Relaxed structures: Ni4AgPdSn2

In Ni4AgPdSn2, every Ni atom was replaced by Co, Pt or Au. Each began in the structure of Ni4AgPdSn2, and the atoms and the lattice relaxed within its symmetry.

Au4AgPdSn2 (R3m), held on the lattice of Ni4AgPdSn2, relaxed in PBEsol (VASP):
{"group": "R3m", "cell": {"a": 4.296, "c": 21.102}, "sites": [["Ag", "3a", 0, 0, 0.8762], ["Au", "3a", 0, 0, 0.1261], ["Au", "3a", 0, 0, 0.2501], ["Au", "3a", 0, 0, 0.6241], ["Au", "3a", 0, 0, 0.7499], ["Pd", "3a", 0, 0, 0.3736], ["Sn", "3a", 0, 0, 0.0025], ["Sn", "3a", 0, 0, 0.4974]]}
